Relaxed structures: SnGe5

The amount of As in SnGe5 was varied, by putting it in place of one Sn atom in cells of 36 and 24 atoms. In each cell the atoms and the lattice relaxed.

SnGe5 (C2/m), relaxed in PBEsol:
{"group": "C2/m", "cell": {"a": 13.662, "b": 4.117, "c": 11.67, "beta": 115.22}, "sites": [["Ge", "4i", 0.0835, 0.5, 0.096], ["Ge", "4i", 0.0852, 0.5, 0.601], ["Ge", "4i", 0.0935, 0, 0.727], ["Ge", "4i", 0.2458, 0.5, 0.5562], ["Ge", "4i", 0.2481, 0.5, 0.0601], ["Sn", "4i", 0.0812, 0, 0.2298]]}

As substituting for Sn in SnGe5 (C2/m), 16.7% As, relaxed in PBEsol:
36
Lattice="6.8225 -6.1629 -0.0086 6.8225 6.1629 -0.0086 -4.9751 0 10.537" pbc="T T T"
Ge 3.12 -2.039 0.623
Ge 9.943 -0.016 0.615
Ge 3.076 2.054 0.633
Ge 7.469 -4.109 0.998
Ge 7.512 0.013 0.985
Ge 7.512 4.095 0.985
Sn 6.782 -2.054 2.406
Sn -0.04 -0.001 2.415
Sn 6.799 2.054 2.411
Ge 4.192 -2.053 2.874
Ge 11.015 -0.001 2.865
Ge 4.188 2.054 2.874
Ge 3.704 -4.109 4.201
Ge 3.665 -0.005 4.193
Ge 3.665 4.114 4.193
Ge 8.079 -2.037 4.691
Ge 1.257 -0.017 4.7
Ge 8.102 2.054 4.666
Ge 0.554 -2.081 5.863
Ge 7.377 0.027 5.854
Ge 0.628 2.054 5.917
Ge 5.018 -4.109 6.348
Ge 4.952 0 6.33
Ge 4.952 4.109 6.33
Ge 4.483 -2.059 7.653
Ge -2.339 0.005 7.661
Ge 4.397 2.054 7.667
Sn 1.886 -2.047 8.093
Sn 8.709 -0.007 8.084
As 1.875 2.054 8.116
Ge 1.156 -4.109 9.509
Ge 1.218 0.063 9.469
Ge 1.218 4.046 9.469
Ge 5.603 -2.085 9.878
Ge -1.22 0.031 9.886
Ge 5.55 2.054 9.9

As substituting for Sn in SnGe5 (C2/m), 25% As, relaxed in PBEsol:
24
Lattice="-6.8208 2.0617 0.001 -0.0072 8.2229 -0.0009 -1.8561 -2.0529 -10.4944" pbc="T T T"
Ge -5.541 2.064 -9.89
Ge -5.589 6.169 -9.848
Ge -7.987 2.027 -9.546
Ge -8.009 6.214 -9.462
Sn -1.904 2.025 -8.138
Sn -1.876 6.207 -8.034
Ge -4.491 2.054 -7.63
Ge -4.48 6.18 -7.62
Ge -4.987 0.004 -6.297
Ge -4.999 4.117 -6.323
Ge -7.411 4.108 -5.849
Ge -7.406 8.238 -5.759
Ge -1.307 4.084 -4.668
Ge -1.248 0.026 -4.571
Ge -3.725 4.111 -4.185
Ge -3.706 8.23 -4.153
Ge -4.286 2.062 -2.85
Ge -4.186 6.165 -2.864
As -6.807 2.065 -2.401
Sn -6.782 6.176 -2.444
Ge -0.669 2.003 -1.078
Ge -0.634 6.224 -1.039
Ge -3.108 2.03 -0.64
Ge -3.071 6.199 -0.643
